Relaxed structures: TiVO4

Films of TiVO4 with (010) faces were cut to different thicknesses. Each has the bulk's composition, and bare surfaces. Indices refer to the conventional cell of the ordered crystal (Pmn21). On the tetragonal axes of the simpler crystal in which Ti and V aren't told apart, (010) is of the type {100}. The in-plane lattice was held at the bulk's, and all atoms relaxed.

TiVO4 (Pmn21), spin-polarized, relaxed in PBE:
{"group": "Pmn2_1", "cell": {"a": 3.842, "b": 3.701, "c": 9.696}, "sites": [["O", "2a", 0, 0.247, 0.4643], ["O", "2a", 0, 0.2521, 0.0438], ["O", "2a", 0, 0.7471, 0.2957], ["O", "2a", 0, 0.7497, 0.7015], ["Ti", "2a", 0, 0.2464, 0.2408], ["V", "2a", 0, 0.7086, 0.5038]]}

The (010) surface of TiVO4 (Pmn21), 3.7 Å film, spin-polarized, relaxed in PBE:
12
Lattice="9.6958 0 0 0 3.8426 0 0 0 14.8787" pbc="T T F"
O 4.156 0 6.275
O 8.052 1.921 6.316
O 1.964 1.921 6.713
O 0.389 0 6.819
Ti 2.358 0 6.99
V 0.047 1.921 7.054
V 4.895 0 7.825
Ti 7.206 1.921 7.889
O 5.237 1.921 8.06
O 6.812 0 8.165
O 3.204 0 8.563
O 9.004 1.921 8.604

The (010) surface of TiVO4 (Pmn21), 7.4 Å film, spin-polarized, relaxed in PBE:
24
Lattice="9.6958 0 0 0 3.8426 0 0 0 18.5822" pbc="T T F"
O 1.956 1.921 6.338
O 4.187 0 6.415
O 8.031 1.921 6.467
O 0.361 0 6.569
Ti 2.338 0 6.749
V 0.074 1.921 6.868
V 4.875 0 8.04
O 6.803 0 8.108
O 5.277 1.921 8.091
Ti 7.179 1.921 8.119
O 2.743 0 8.485
O 9.503 1.921 8.546
O 4.655 0 10.036
O 7.591 1.921 10.097
O 0.429 0 10.491
Ti 2.331 0 10.463
V 0.027 1.921 10.542
O 1.955 1.921 10.475
V 4.921 0 11.714
Ti 7.186 1.921 11.833
O 5.208 1.921 12.014
O 3.184 0 12.115
O 6.804 0 12.245
O 9.035 1.921 12.167

The (010) surface of TiVO4 (Pmn21), 11.1 Å film, spin-polarized, relaxed in PBE:
36
Lattice="9.6958 0 0 0 3.8426 0 0 0 22.2856" pbc="T T F"
O 1.988 1.921 6.195
O 0.336 0 6.406
O 4.216 0 6.482
Ti 2.334 0 6.65
O 8.003 1.921 6.693
V 0.09 1.921 6.785
V 4.735 0 8.164
O 6.649 0 8.243
O 5.121 1.921 8.267
Ti 7.024 1.921 8.267
O 2.597 0 8.395
O 0.272 1.921 8.432
O 7.851 1.921 9.978
O 4.332 0 10.119
V 0.123 1.921 10.344
O 0.419 0 10.356
Ti 2.438 0 10.442
O 2.07 1.921 10.528
O 6.918 0 11.757
Ti 7.286 1.921 11.844
V 4.971 0 11.941
O 5.266 1.921 11.93
O 9.18 1.921 12.167
O 3.003 0 12.307
O 5.12 0 13.853
O 7.445 1.921 13.891
O 0.273 0 14.019
Ti 2.176 0 14.019
O 1.801 1.921 14.042
V 9.583 1.921 14.122
V 4.938 0 15.501
O 3.155 0 15.593
Ti 7.182 1.921 15.636
O 9.063 1.921 15.803
O 5.184 1.921 15.88
O 6.836 0 16.09
